Relaxed structures: Cs3RbK2Sb2

In Cs3RbK2Sb2, one K atom in 8 (site 1 of 2) was replaced by Ca or Ba. All runs used one cell of 32 atoms, in which the atoms and the lattice relaxed.

Cs3RbK2Sb2 (P3m1), relaxed in r2SCAN:
{"group": "P3m1", "cell": {"a": 6.234, "c": 11.891}, "sites": [["Cs", "1a", 0, 0, 0.6676], ["Cs", "1a", 0, 0, 0.9981], ["Cs", "1c", "2/3", "1/3", 0.496], ["K", "1b", "1/3", "2/3", 0.3254], ["K", "1b", "1/3", "2/3", 0.8392], ["Rb", "1c", "2/3", "1/3", 0.1653], ["Sb", "1a", 0, 0, 0.3281], ["Sb", "1c", "2/3", "1/3", 0.8364]]}

Ca substituting for K (site 1 of 2) in Cs3RbK2Sb2 (P3m1), 1 in 8, spin-polarized, relaxed in r2SCAN:
{"group": "P3m1", "cell": {"a": 12.321, "c": 12.059}, "sites": [["Ca", "1b", "1/3", "2/3", 0.8116], ["Cs", "1a", 0, 0, 0.008], ["Cs", "1a", 0, 0, 0.6651], ["Cs", "1c", "2/3", "1/3", 0.4902], ["Cs", "3d", 0.1717, 0.3433, 0.4973], ["Cs", "3d", 0.5019, 0.0037, 0.9993], ["Cs", "3d", 0.5023, 0.0045, 0.661], ["K", "1b", "1/3", "2/3", 0.3529], ["K", "3d", 0.3314, 0.1657, 0.324], ["K", "3d", 0.3341, 0.167, 0.84], ["Rb", "1c", "2/3", "1/3", 0.1661], ["Rb", "3d", 0.1751, 0.3501, 0.1701], ["Sb", "1a", 0, 0, 0.332], ["Sb", "1c", "2/3", "1/3", 0.8339], ["Sb", "3d", 0.1777, 0.3554, 0.8387], ["Sb", "3d", 0.501, 0.002, 0.3247]]}

Ca substituting for K (site 1 of 2) in Cs3RbK2Sb2 (P3m1), 1 in 8, spin-polarized, relaxed in PBEsol:
{"group": "P3m1", "cell": {"a": 12.162, "c": 11.811}, "sites": [["Ca", "1c", "2/3", "1/3", 0.8149], ["Cs", "1a", 0, 0, 0.0069], ["Cs", "1a", 0, 0, 0.6625], ["Cs", "1b", "1/3", "2/3", 0.492], ["Cs", "3d", 0.0032, 0.5016, 0.9997], ["Cs", "3d", 0.004, 0.502, 0.6615], ["Cs", "3d", 0.3445, 0.1723, 0.498], ["K", "1c", "2/3", "1/3", 0.3462], ["K", "3d", 0.1658, 0.3316, 0.3257], ["K", "3d", 0.1668, 0.3337, 0.8386], ["Rb", "1b", "1/3", "2/3", 0.1655], ["Rb", "3d", 0.3471, 0.1735, 0.1692], ["Sb", "1a", 0, 0, 0.3318], ["Sb", "1b", "1/3", "2/3", 0.8341], ["Sb", "3d", 0.0017, 0.5008, 0.3264], ["Sb", "3d", 0.3556, 0.1778, 0.8379]]}

Ba substituting for K (site 1 of 2) in Cs3RbK2Sb2 (P3m1), 1 in 8, spin-polarized, relaxed in r2SCAN:
{"group": "P3m1", "cell": {"a": 12.438, "c": 11.987}, "sites": [["Ba", "1c", "2/3", "1/3", 0.8345], ["Cs", "1a", 0, 0, 0.4932], ["Cs", "1b", "1/3", "2/3", 0.0023], ["Cs", "1b", "1/3", "2/3", 0.6659], ["Cs", "3d", 0.328, 0.164, 0.0011], ["Cs", "3d", 0.3296, 0.1648, 0.6626], ["Cs", "3d", 0.5032, 0.0063, 0.4953], ["K", "1c", "2/3", "1/3", 0.3324], ["K", "3d", "1/6", "1/3", 0.8386], ["K", "3d", 0.1676, 0.3352, 0.3252], ["Rb", "1a", 0, 0, 0.1688], ["Rb", "3d", 0.5048, 0.0095, 0.1669], ["Sb", "1a", 0, 0, 0.8355], ["Sb", "1b", "1/3", "2/3", 0.3294], ["Sb", "3d", 0.3306, 0.1653, 0.3272], ["Sb", "3d", 0.5028, 0.0057, 0.8373]]}

Ba substituting for K (site 1 of 2) in Cs3RbK2Sb2 (P3m1), 1 in 8, spin-polarized, relaxed in PBEsol:
{"group": "P3m1", "cell": {"a": 12.264, "c": 11.749}, "sites": [["Ba", "1a", 0, 0, 0.1622], ["Cs", "1b", "1/3", "2/3", 0.5052], ["Cs", "1c", "2/3", "1/3", 0.336], ["Cs", "1c", "2/3", "1/3", 0.9986], ["Cs", "3d", 0.1682, 0.3364, 0.3368], ["Cs", "3d", 0.1689, 0.3379, 0.9982], ["Cs", "3d", 0.3261, 0.163, 0.5043], ["K", "1a", 0, 0, 0.6729], ["K", "3d", 0.0001, 0.5001, 0.1627], ["K", "3d", 0.5008, 0.0015, 0.6736], ["Rb", "1b", "1/3", "2/3", 0.8319], ["Rb", "3d", 0.3254, 0.1627, 0.8341], ["Sb", "1b", "1/3", "2/3", 0.1642], ["Sb", "1c", "2/3", "1/3", 0.6706], ["Sb", "3d", 0.1678, 0.3356, 0.6711], ["Sb", "3d", 0.3266, 0.1633, 0.1638]]}
